In5Ga2P5As2 (Imm2)

The starting structure is that of InP (F-43m), with 2/7 of the In replaced by Ga and 2/7 of the P replaced by As in one ordered arrangement.

We optimised the atoms and lattice with plane-wave r2SCAN in VASP, keeping the symmetry. We then ran the hybrid HSE06 (VASP) on the result. For comparison we relaxed it with PBEsol (VASP).

Computing times, on virtual CPUs of a shared AMD EPYC server
Method | k-points | One run
r2SCAN (VASP) | 6×6×6 | 3.3 min on 16 CPUs
PBEsol (VASP) | 6×6×6 | 2.4 min on 12 CPUs
HSE06 (VASP) | 3×3×3 | 7.5 min on 16 CPUs
One run is the wall time to compute the 14-atom cell from scratch, at fixed geometry with those k-points, plus any analysis of its bands, orbitals and charges, which differs between methods.

The formation energy's elemental references include orthorhombic P.

The crystal is orthorhombic (Imm2). Its primitive cell in POSCAR format:
In5Ga2P5As2
1.0
0 -4.1209 0
-4.1141 0 0
2.0571 -2.0605 -20.4983
P Ga As In
5 2 2 5
Direct
0.894 0.606 0.2119
0.1757 0.3243 0.6485
0.6027 0.8973 0.7947
0.0295 0.4705 0.9411
0.4675 0.0325 0.065
0.9984 0.0016 0.0031
0.8629 0.1371 0.2742
0.3295 0.1705 0.341
0.7513 0.7487 0.4974
0.4307 0.5693 0.1385
0.2902 0.7098 0.4196
0.7123 0.2878 0.5755
0.1391 0.8609 0.7218
0.5661 0.4339 0.8677

Property | Method and value
Band gap (eV) | r2SCAN gives 0.76, HSE06 gives 1.16, PBEsol gives 0.31
Formation energy (eV/atom) | r2SCAN gives −0.385, PBEsol gives −0.226
Volume per atom (Å³) | r2SCAN gives 24.82, PBEsol gives 24.56
Harmonic-mean electron mass (m_e) | r2SCAN gives 0.067
Harmonic-mean hole mass (m_e) | r2SCAN gives 0.16

In r2SCAN the gap is direct; the valence edge is mainly As p and P p; the conduction edge is mainly P s, In s and Ga s.

At 0 K, the machine-learned potential SevenNet-0+D3(BJ) finds no imaginary vibration in a supercell of 56 atoms.